Relaxed structures: Pb5SSe2Te2

In Pb5SSe2Te2, one Pb atom in 15 (next to 2 S, 1 Se and 3 Te) was replaced by Na, Sn or Au. All runs used one cell of 30 atoms, in which the atoms and the lattice relaxed.

Pb5SSe2Te2 (Cm), relaxed in r2SCAN (VASP) (doubtful: the k-mesh, or the interpolation on it, may be too coarse):
{"group": "Cm", "cell": {"a": 14.782, "b": 4.439, "c": 10.908, "beta": 118.32}, "sites": [["Pb", "2a", 0.0982, 0.5, 0.4014], ["Pb", "2a", 0.1981, 0, 0.7722], ["Pb", "2a", 0.2928, 0.5, 0.21], ["Pb", "2a", 0.3904, 0, 0.5902], ["Pb", "2a", 0.4831, 0.5, 0.9707], ["S", "2a", 0.3134, 0.5, 0.7073], ["Se", "2a", 0.0041, 0, 0.5114], ["Se", "2a", 0.203, 0, 0.3189], ["Te", "2a", 0.1131, 0.5, 0.9046], ["Te", "2a", 0.4039, 0, 0.1133]]}

Pb5SSe2Te2 (Cm), relaxed in PBEsol (VASP) (doubtful: the k-mesh, or the interpolation on it, may be too coarse):
{"group": "Cm", "cell": {"a": 14.584, "b": 4.378, "c": 10.73, "beta": 118.7}, "sites": [["Pb", "2a", 0.0986, 0.5, 0.4048], ["Pb", "2a", 0.2022, 0, 0.774], ["Pb", "2a", 0.2929, 0.5, 0.2124], ["Pb", "2a", 0.3906, 0, 0.5912], ["Pb", "2a", 0.4882, 0.5, 0.9779], ["S", "2a", 0.3135, 0.5, 0.7065], ["Se", "2a", 0.002, 0, 0.5092], ["Se", "2a", 0.198, 0, 0.3124], ["Te", "2a", 0.1125, 0.5, 0.9009], ["Te", "2a", 0.4015, 0, 0.1108]]}

Na substituting for Pb (next to 2 S, 1 Se and 3 Te) in Pb5SSe2Te2 (Cm), 1 in 15, relaxed in r2SCAN (VASP) (doubtful: the cells may differ in a second way, such as a distortion that only some of them made, so their differences needn't come from the stated change):
30
Lattice="-7.3582 -6.589 -0.0055 -7.3582 6.589 -0.0055 5.3444 0 -9.4928" pbc="T T T"
Te -4.066 -4.397 -8.453
Te -4.066 0.005 -8.453
Te -4.102 4.393 -8.487
Pb 1.196 -0.012 -7.504
Pb -6.163 2.208 -7.509
Pb -6.147 -2.196 -7.396
Se -0.794 -2.196 -6.56
Se -8.146 -0.004 -6.555
Se -0.788 2.2 -6.55
Pb -2.699 4.393 -5.701
Pb -2.707 -4.361 -5.587
Pb -2.707 -0.031 -5.587
Se -4.727 -6.575 -4.68
Se -4.71 -2.196 -4.711
Se -4.727 2.182 -4.68
Pb -6.751 -4.392 -3.861
Pb -6.751 0 -3.861
Pb -6.788 4.393 -3.842
S -8.592 -2.196 -2.777
S -1.2 0.004 -2.815
S -8.558 2.192 -2.82
Na -3.055 -2.196 -2.159
Pb -10.54 0.022 -2.117
Pb -3.182 2.174 -2.112
Te -5.228 -4.372 -0.968
Te -5.228 -0.021 -0.968
Te -5.203 4.393 -0.976
Pb -7.398 -2.196 -0.191
Pb -0.026 0.013 -0.214
Pb -7.384 2.183 -0.219

Na substituting for Pb (next to 2 S, 1 Se and 3 Te) in Pb5SSe2Te2 (Cm), 1 in 15, relaxed in PBEsol (VASP) (doubtful: the cells may differ in a second way, such as a distortion that only some of them made, so their differences needn't come from the stated change):
30
Lattice="-7.2751 -6.501 0.0062 -7.2751 6.501 0.0062 5.2991 0 -9.3351" pbc="T T T"
Te -4.061 4.334 -8.366
Te -4.029 -4.334 -8.322
Te -4.029 0 -8.322
Pb -6.076 -2.167 -7.257
Pb 1.202 -0.014 -7.342
Pb -6.073 2.181 -7.336
Se -0.818 -2.167 -6.516
Se -8.085 0.007 -6.509
Se -0.81 2.16 -6.515
Pb -2.676 4.334 -5.554
Pb -2.652 -4.316 -5.428
Pb -2.652 -0.018 -5.428
Se -4.656 -2.167 -4.633
Se 2.585 0.002 -4.626
Se -4.69 2.165 -4.62
Pb -6.674 -4.326 -3.762
Pb -6.674 -0.008 -3.762
Pb -6.699 4.334 -3.753
S -8.499 -2.167 -2.763
S -1.186 0.02 -2.803
S -8.461 2.147 -2.797
Na -3.001 -2.167 -2.117
Pb -10.364 0.021 -2.031
Pb -3.089 2.146 -2.037
Te -5.166 -4.315 -0.979
Te -5.166 -0.019 -0.979
Te -5.143 4.334 -0.986
Pb -7.271 -2.167 -0.085
Pb 0.011 0.009 -0.112
Pb -7.264 2.158 -0.106

Sn substituting for Pb (next to 2 S, 1 Se and 3 Te) in Pb5SSe2Te2 (Cm), 1 in 15, relaxed in r2SCAN (VASP) (doubtful: the k-mesh, or the interpolation on it, may be too coarse):
30
Lattice="-7.4275 -6.6537 -0.1013 -7.4275 6.6537 -0.1013 5.2709 0 -9.4665" pbc="T T T"
Te -4.165 -4.43 -8.516
Te -4.165 -0.006 -8.516
Te -4.143 4.436 -8.544
Pb -6.382 -2.218 -7.612
Pb -6.348 2.225 -7.612
Pb 1.08 -0.007 -7.511
Se -8.228 0.012 -6.637
Se -0.798 -2.218 -6.518
Se -0.801 2.206 -6.535
Pb -2.854 4.436 -5.751
Pb -2.831 -4.438 -5.719
Pb -2.831 0.002 -5.719
Se -12.198 -0.017 -4.841
Se -4.709 -2.218 -4.667
Se -4.771 2.235 -4.74
Pb -6.939 -4.46 -3.994
Pb -6.939 0.024 -3.994
Pb -6.951 4.436 -3.982
S -8.628 -2.218 -2.906
S -8.62 2.165 -2.935
S -1.193 0.053 -2.834
Pb -10.715 -0.011 -2.312
Sn -3.422 -2.218 -2.211
Pb -3.287 2.229 -2.21
Te -5.196 -4.403 -1.013
Te -5.196 -0.033 -1.013
Te -5.235 4.436 -0.972
Pb -7.538 -2.218 -0.359
Pb -7.546 2.205 -0.383
Pb -0.118 0.012 -0.281

Sn substituting for Pb (next to 2 S, 1 Se and 3 Te) in Pb5SSe2Te2 (Cm), 1 in 15, relaxed in PBEsol (VASP) (doubtful: the k-mesh, or the interpolation on it, may be too coarse):
30
Lattice="-7.285 -6.5591 -0.0667 -7.285 6.5591 -0.0667 5.2122 0 -9.35" pbc="T T T"
Te -4.077 -4.37 -8.391
Te -4.077 -0.003 -8.391
Te -4.062 4.373 -8.424
Pb -6.197 2.193 -7.463
Pb -6.2 -2.186 -7.446
Pb 1.088 -0.007 -7.397
Se -0.807 -2.186 -6.467
Se -8.094 0.006 -6.54
Se -0.809 2.18 -6.474
Pb -2.751 -4.372 -5.606
Pb -2.751 -0.001 -5.606
Pb -2.765 4.373 -5.636
Se -11.979 -0.005 -4.723
Se -4.694 2.192 -4.656
Se -4.665 -2.186 -4.582
Pb -6.771 -4.386 -3.9
Pb -6.771 0.013 -3.9
Pb -6.774 4.373 -3.895
S -8.456 -2.186 -2.837
S -1.211 -0.018 -2.771
S -8.496 2.205 -2.837
Sn -3.199 -2.186 -2.154
Pb -10.449 -0.001 -2.22
Pb -3.164 2.187 -2.153
Te -5.091 -4.341 -0.998
Te -5.091 -0.031 -0.998
Te -5.124 4.373 -0.962
Pb -7.347 -2.186 -0.284
Pb -7.343 2.175 -0.291
Pb -0.058 0.012 -0.224

Au substituting for Pb (next to 2 S, 1 Se and 3 Te) in Pb5SSe2Te2 (Cm), 1 in 15, relaxed in r2SCAN (VASP):
30
Lattice="-7.4263 -6.6599 0.0357 -7.4263 6.6599 0.0357 5.4462 0 -9.4142" pbc="T T T"
Pb -1.933 -2.22 -9.248
Te -4.342 4.44 -9.033
Te -3.968 -4.434 -8.357
Te -3.968 -0.006 -8.357
Pb -6.244 -2.22 -7.277
Pb 1.249 0.034 -7.345
Pb -6.177 2.186 -7.309
Se -0.67 -2.22 -6.581
Se -8.116 -0.02 -6.608
Se -0.69 2.24 -6.644
Pb -2.67 4.44 -5.464
Pb -2.69 -4.429 -5.336
Pb -2.69 -0.011 -5.336
Se -4.638 2.252 -4.681
Se -12.064 -0.032 -4.645
Se -4.424 -2.22 -4.385
Pb -6.856 -4.463 -3.755
Pb -6.856 0.023 -3.755
Pb -6.872 4.44 -3.666
S -8.694 -2.22 -3.014
S -1.029 0.104 -2.897
S -8.455 2.116 -2.861
Pb -3.192 2.216 -1.98
Au -3.854 -2.22 -1.886
Pb -10.619 0.004 -1.944
Te -5.291 -4.532 -0.983
Te -5.291 0.092 -0.983
Te -5.162 4.44 -0.927
Pb -0.093 -0.003 -0.107
Pb -7.519 2.223 -0.071

Au substituting for Pb (next to 2 S, 1 Se and 3 Te) in Pb5SSe2Te2 (Cm), 1 in 15, relaxed in PBEsol (VASP):
30
Lattice="-7.3228 -6.5629 0.0044 -7.3228 6.5629 0.0044 5.3316 0 -9.217" pbc="T T T"
Pb -1.929 -2.188 -9.178
Te -4.327 4.375 -8.806
Te -3.989 -4.359 -8.215
Te -3.989 -0.017 -8.215
Pb 1.221 0.019 -7.213
Pb -6.101 2.169 -7.209
Pb -6.134 -2.188 -7.126
Se -0.749 -2.188 -6.464
Se -8.085 -0.006 -6.511
Se -0.762 2.194 -6.516
Pb -2.631 4.375 -5.408
Pb -2.648 -4.352 -5.266
Pb -2.648 -0.024 -5.266
Se -4.645 2.237 -4.615
Se -4.645 6.514 -4.615
Se -4.432 -2.188 -4.324
Pb -6.737 -4.424 -3.731
Pb -6.737 0.049 -3.731
Pb -6.753 4.375 -3.637
S -8.564 -2.188 -2.952
S -1.067 0.097 -2.823
S -8.39 2.091 -2.819
Pb -10.41 -0.001 -1.977
Pb -3.087 2.189 -1.982
Au -3.831 -2.188 -1.834
Te -5.218 -4.481 -0.999
Te -5.218 0.106 -0.999
Te -5.108 4.375 -0.912
Pb -0.058 -0.025 -0.091
Pb -7.381 2.212 -0.086
